Relaxed structures: Ba2HfTaO6

The amount of N in Ba2HfTaO6 was varied, by putting it in place of one O atom (next to 2 Ta) in cells of 50, 20 and 10 atoms. In each cell the atoms and the lattice relaxed.

N substituting for O (next to 2 Ta) in Ba2HfTaO6 (P4/mmm), 3.33% N, relaxed in PBE (VASP):
{"group": "P2/m", "cell": {"a": 9.3, "b": 8.303, "c": 9.313, "beta": 90.11}, "sites": [["Ba", "2k", 0, 0.2463, 0.5], ["Ba", "4o", 0.1992, 0.248, 0.0996], ["Ba", "4o", 0.3982, 0.2475, 0.6999], ["Hf", "1e", 0.5, 0.5, 0], ["Hf", "2n", 0.1001, 0.5, 0.799], ["Hf", "2n", 0.3006, 0.5, 0.3992], ["N", "1a", 0, 0, 0], ["O", "1b", 0, 0.5, 0], ["O", "1g", 0.5, 0, 0.5], ["O", "1h", 0.5, 0.5, 0.5], ["O", "2j", 0.5, 0.2448, 0], ["O", "2m", 0.1013, 0, 0.301], ["O", "2m", 0.2027, 0, 0.5955], ["O", "2m", 0.3015, 0, 0.8995], ["O", "2m", 0.4001, 0, 0.1997], ["O", "2n", 0.1001, 0.5, 0.3001], ["O", "2n", 0.2008, 0.5, 0.5992], ["O", "2n", 0.3, 0.5, 0.8999], ["O", "2n", 0.4012, 0.5, 0.2001], ["O", "4o", 0.1015, 0.2459, 0.7969], ["O", "4o", 0.3009, 0.2451, 0.3987], ["Ta", "1d", 0.5, 0, 0], ["Ta", "2m", 0.0959, 0, 0.8089], ["Ta", "2m", 0.2994, 0, 0.4003]]}

N substituting for O (next to 2 Ta) in Ba2HfTaO6 (P4/mmm), 8.33% N, relaxed in PBE (VASP):
{"group": "Fmmm", "cell": {"a": 8.311, "b": 8.346, "c": 16.589}, "sites": [["Ba", "16n", 0.2469, 0, 0.3769], ["Hf", "8c", 0, 0.25, 0.25], ["N", "4a", 0, 0, 0], ["O", "4b", 0, 0, 0.5], ["O", "8e", 0.25, 0.25, 0], ["O", "8f", 0.25, 0.25, 0.25], ["O", "8i", 0, 0, 0.2483], ["O", "16m", 0, 0.2461, 0.3774], ["Ta", "8h", 0, 0.2405, 0]]}

N substituting for O (next to 2 Ta) in Ba2HfTaO6 (P4/mmm), 16.7% N, relaxed in PBE (VASP):
10
Lattice="4.2293 0 0 0 4.1461 0 0 0 8.2854" pbc="T T T"
N 0.1 2.063 0.001
Ta 1.993 2.063 0.001
O 2.178 4.136 0.001
O 2.175 2.063 2.037
Ba 4.202 4.136 2.041
O 0.027 2.063 4.143
Hf 2.122 2.063 4.143
O 2.141 4.136 4.143
O 2.175 2.063 6.249
Ba 4.202 4.136 6.245
